Computed properties of NaAgCdPbO4 (I-4)

NaAgCdPbO4 was modelled from Li2CdPbO4 (I-42m) by replacing Li by Ag, then replacing 50% of the Ag by Na in an ordered pattern.

We optimised the atoms and lattice with plane-wave r2SCAN in our DFT code, keeping the symmetry. We then ran revTPSS (VASP) on the result. For comparison we relaxed it with PBEsol (our DFT code) and the machine-learned potential MACE-MPA-0.

Computing times, on virtual CPUs of a shared AMD EPYC server
Method | k-points | One run
r2SCAN (our DFT code) | 10×10×10 | 2.7 min on 1 CPU
PBEsol (our DFT code) | 10×10×10 | 99 s on 1 CPU
revTPSS (VASP) | 10×10×10 | not given
HSEsol (our DFT code) | 10×10×10 | 72 s on 16 CPUs
HSE06 (our DFT code) | 10×10×10 | 53 s on 16 CPUs
MACE-MPA-0 | n/a | under 1 s on 1 CPU
One run is the wall time to compute the 8-atom cell from scratch, at fixed geometry with those k-points, plus any analysis of its bands, orbitals and charges, which differs between methods.

The density of states is a broadened average over interpolated bands, and can be 20% or more from the value at the Fermi level itself.

The crystal is tetragonal (I-4). Its primitive cell in fractional coordinates:
a, b, c = 6.436, 6.436, 6.436 Å; α, β, γ = 134.34°, 134.34°, 66.56°
Na 0.25 0.75 0.5
Ag 0.75 0.25 0.5
O 0.8754 0.3564 0.0071
O 0.6436 0.6507 0.519
O 0.3493 0.8682 0.9929
O 0.1318 0.1246 0.481
Cd 0.5 0.5 0
Pb 0 0 0

Formation energy (eV/atom): r2SCAN gives −0.942, PBEsol gives −0.823, MACE-MPA-0 gives −0.986
Volume per atom (Å³): r2SCAN gives 16.78, PBEsol gives 16.63, MACE-MPA-0 gives 17.71
Bulk modulus (GPa): PBEsol gives 72, MACE-MPA-0 gives 60
Density of states within 0.4 eV of E_F (states/eV per atom): r2SCAN gives 0.46, PBEsol gives 0.52, revTPSS gives 0.52
Shear modulus (GPa): PBEsol gives 7, MACE-MPA-0 gives 16

It has no band gap in r2SCAN, and the states at the Fermi level are mainly O p and Ag d.

At 0 K, r2SCAN finds no imaginary vibration at the zone centre.